Orthorhombic TiVSi2 from first principles

The starting structure is that of TiSi (Pmm2), with 1/2 of the Ti replaced by V in one ordered arrangement.

We optimised the atoms and lattice with plane-wave r2SCAN in VASP, keeping the symmetry. For comparison we relaxed it with PBE (VASP) and the machine-learned potential MACE-MPA-0.

Computing times, on virtual CPUs of a shared server
Method | k-points | One run
r2SCAN (VASP) | 10×5×4 | not given
r2SCAN (GPAW) | 10×5×4 | 11 min on 8 CPUs
PBE (VASP) | 10×5×4 | not given
TPSS (Quantum ESPRESSO) | 10×5×4 | not given
MACE-MPA-0 | n/a | under 1 s on 1 CPU
One run is the wall time to compute the 16-atom cell from scratch, at fixed geometry with those k-points, plus any analysis of its bands, orbitals and charges, which differs between methods.

The density of states is a broadened average over interpolated bands, and can be 20% or more from the value at the Fermi level itself. The k-mesh alone can make changes of about 3% in the density of states, so its trend here is hardly resolved.

Method | Formation energy (eV/atom) | Volume per atom (Å³) | Bulk modulus (GPa) | Density of states within 0.4 eV of E_F (states/eV per atom)
r2SCAN | −0.409 | 13.61 | n/a | 0.63
PBE | −0.411 | 13.83 | n/a | 0.71
MACE-MPA-0 | −0.415 | 13.68 | 153 | n/a

It has no band gap in r2SCAN, and the states at the Fermi level are mainly V d and Ti d.

At 0 K, MACE-MPA-0 finds it unstable, with imaginary vibration in a supercell of 64 atoms (down to 101i cm⁻¹).

{"space_group": "Pmm2 (No. 25)", "abc_angstrom": [3.44, 7.477, 8.469], "angles": [90, 90, 90], "sites": [["Si", "2g", 0, 0.2517, 0.275], ["Si", "2h", 0.5, 0.2581, 0.0244], ["Si", "2g", 0, 0.2578, 0.7771], ["Si", "2h", 0.5, 0.2513, 0.5234], ["Ti", "1a", 0, 0, 0.0312], ["Ti", "1b", 0, 0.5, 0.523], ["Ti", "1c", 0.5, 0, 0.7779], ["Ti", "1a", 0, 0, 0.519], ["V", "1b", 0, 0.5, 0.0315], ["V", "1d", 0.5, 0.5, 0.2708], ["V", "1c", 0.5, 0, 0.2714], ["V", "1d", 0.5, 0.5, 0.7812]]}